Relaxed structures: Ni3PdSi4

The amount of In in Ni3PdSi4 was varied, by putting it in place of one Si atom (site 4 of 4) in cells of 32, 16 and 8 atoms. In each cell the atoms and the lattice relaxed.

Ni3PdSi4 (Pm), relaxed in r2SCAN (VASP):
{"group": "Pm", "cell": {"a": 5.218, "b": 3.388, "c": 5.728, "beta": 90.29}, "sites": [["Ni", "1a", 0.0054, 0, 0.8134], ["Ni", "1b", 0.4956, 0.5, 0.3033], ["Ni", "1b", 0.9889, 0.5, 0.1909], ["Pd", "1a", 0.5053, 0, 0.6873], ["Si", "1a", 0.1722, 0, 0.4065], ["Si", "1a", 0.6867, 0, 0.0924], ["Si", "1b", 0.3086, 0.5, 0.9329], ["Si", "1b", 0.8373, 0.5, 0.5732]]}

Ni3PdSi4 (Pm), relaxed in PBE (CP2K):
{"group": "Pm", "cell": {"a": 5.289, "b": 3.411, "c": 5.771, "beta": 90.26}, "sites": [["Ni", "1a", 0.0056, 0, 0.8147], ["Ni", "1b", 0.4952, 0.5, 0.3039], ["Ni", "1b", 0.9884, 0.5, 0.1901], ["Pd", "1a", 0.5058, 0, 0.6866], ["Si", "1a", 0.1736, 0, 0.4058], ["Si", "1a", 0.6871, 0, 0.0929], ["Si", "1b", 0.3079, 0.5, 0.9314], ["Si", "1b", 0.8365, 0.5, 0.5744]]}

In substituting for Si (site 4 of 4) in Ni3PdSi4 (Pm), 6.25% In, relaxed in PBEsol (VASP):
32
Lattice="-5.2932 0 -5.7429 5.3443 0 -5.7899 5.3188 -6.6749 -0.0235" pbc="T T T"
Ni -0.048 -0.854 -10.437
Ni 2.7 -4.147 -9.809
Si 6.312 -5.841 -9.247
Si 0.941 -2.48 -9.091
Si 4.462 -4.213 -8.251
Si -0.857 -0.793 -8.227
Pd 2.647 -5.841 -7.648
Pd 8.078 -5.841 -7.639
Pd 2.739 -2.551 -7.56
Ni 5.505 -5.841 -6.988
Ni 5.381 -2.526 -6.855
Ni 0.062 -2.48 -6.832
Si 7.024 -4.167 -6.202
Si 1.705 -0.839 -6.179
Si 1.613 -4.172 -6.149
Si -3.706 -0.834 -6.126
Si 9.002 -5.841 -5.289
Si 3.678 -2.543 -5.267
In 3.719 -5.841 -5.199
Si -1.641 -2.463 -5.243
Ni -0.074 -4.152 -4.67
Ni 5.4 -4.048 -4.673
Ni 0.081 -0.958 -4.65
Ni 2.675 -0.859 -4.043
Ni 2.535 -4.027 -3.947
Ni -2.783 -0.979 -3.923
Si 6.267 -5.841 -3.525
Si 0.915 -2.526 -3.325
Si 4.435 -4.142 -2.511
Si -0.883 -0.864 -2.487
Pd 2.713 -2.456 -1.794
Ni 5.32 -5.841 -1.116

In substituting for Si (site 4 of 4) in Ni3PdSi4 (Pm), 6.25% In, relaxed in PBE (CP2K):
32
Lattice="-5.3652 0 -5.8361 5.4153 0 -5.8824 5.3903 -6.7456 -0.0231" pbc="T T T"
Ni -0.042 -0.862 -10.598
Ni 2.745 -4.191 -9.978
Si 6.4 -5.902 -9.388
Si 0.951 -2.504 -9.225
Si 4.516 -4.256 -8.389
Si -0.874 -0.803 -8.366
Pd 2.674 -5.902 -7.767
Pd 8.181 -5.902 -7.756
Pd 2.768 -2.578 -7.673
Ni 5.575 -5.902 -7.115
Ni 5.447 -2.553 -6.967
Ni 0.057 -2.506 -6.944
Si 7.112 -4.213 -6.298
Si 1.722 -0.847 -6.275
Si 1.627 -4.215 -6.248
Si -3.763 -0.844 -6.224
Si 9.129 -5.902 -5.379
Si 3.734 -2.567 -5.355
In 3.771 -5.902 -5.29
Si -1.656 -2.492 -5.332
Ni -0.067 -4.198 -4.739
Ni 5.481 -4.086 -4.736
Ni 0.091 -0.974 -4.713
Ni 2.72 -0.868 -4.119
Ni 2.573 -4.056 -4.017
Ni -2.818 -1.003 -3.994
Si 6.349 -5.902 -3.572
Si 0.926 -2.556 -3.366
Si 4.49 -4.184 -2.555
Si -0.9 -0.876 -2.532
Pd 2.743 -2.481 -1.814
Ni 5.384 -5.902 -1.139

In substituting for Si (site 4 of 4) in Ni3PdSi4 (Pm), 12.5% In, relaxed in PBEsol (VASP):
16
Lattice="-5.4415 3.2494 0.0198 5.4415 3.2494 -0.0198 0.0215 -3.2494 -5.901" pbc="T T T"
Si 3.768 0.812 -5.454
In -1.619 0.812 -5.314
Ni 0.044 -1.007 -4.744
Ni 0.044 2.631 -4.744
Ni 2.614 -0.598 -4.069
Ni 2.614 2.223 -4.069
Si 0.847 0.812 -3.473
Si -4.327 0.812 -3.401
Si 4.503 2.356 -2.593
Si -0.938 2.518 -2.574
Pd 2.645 0.812 -1.85
Pd -2.611 0.812 -1.845
Ni -0.004 0.812 -1.158
Ni 0.161 4.062 -1.223
Si 1.657 2.458 -0.37
Si -3.785 2.416 -0.35

In substituting for Si (site 4 of 4) in Ni3PdSi4 (Pm), 12.5% In, relaxed in PBE (CP2K):
16
Lattice="-5.5027 3.3033 0.0182 5.5027 3.3033 -0.0182 0.0198 -3.3033 -5.986" pbc="T T T"
Si 3.818 0.826 -5.526
In -1.638 0.826 -5.396
Ni 0.05 -1.024 -4.8
Ni 0.05 2.675 -4.8
Ni 2.645 -0.601 -4.133
Ni 2.645 2.253 -4.133
Si -4.367 0.826 -3.454
Si 0.855 0.826 -3.518
Si 4.549 2.399 -2.629
Si -0.953 2.556 -2.611
Pd -2.646 0.826 -1.863
Pd 2.667 0.826 -1.871
Ni 0.162 4.129 -1.259
Ni -0.009 0.826 -1.175
Si -3.835 2.455 -0.361
Si 1.667 2.5 -0.379

In substituting for Si (site 4 of 4) in Ni3PdSi4 (Pm), 25% In, relaxed in PBEsol (VASP):
8
Lattice="0 -3.2957 0 -5.5647 0 0.0375 0.0413 0 -5.9321" pbc="T T T"
In -1.647 -2.472 -5.361
Ni -5.395 -0.824 -4.712
Ni -2.968 -0.824 -3.962
Si -4.558 -2.472 -3.422
Si -0.984 -0.824 -2.604
Pd -2.774 -2.472 -1.864
Ni -5.451 -2.472 -1.229
Si -3.883 -0.824 -0.387

In substituting for Si (site 4 of 4) in Ni3PdSi4 (Pm), 25% In, relaxed in r2SCAN (VASP):
8
Lattice="0 -3.3381 0 -5.525 0 0.0328 0.0356 0 -5.9876" pbc="T T T"
In -1.641 -2.504 -5.418
Ni -5.36 -0.835 -4.734
Ni -2.934 -0.835 -3.999
Si -4.524 -2.504 -3.464
Si -0.973 -0.835 -2.632
Pd -2.762 -2.504 -1.876
Ni -5.42 -2.504 -1.272
Si -3.869 -0.835 -0.392

In substituting for Si (site 4 of 4) in Ni3PdSi4 (Pm), 25% In, relaxed in PBE (CP2K):
8
Lattice="0 -3.3546 0 -5.6281 0 0.0335 0.0368 0 -6.0355" pbc="T T T"
In -1.668 -2.516 -5.46
Ni -5.448 -0.839 -4.783
Ni -2.998 -0.839 -4.024
Si -4.604 -2.516 -3.487
Si -1.002 -0.839 -2.65
Pd -2.814 -2.516 -1.889
Ni -5.519 -2.516 -1.277
Si -3.94 -0.839 -0.405
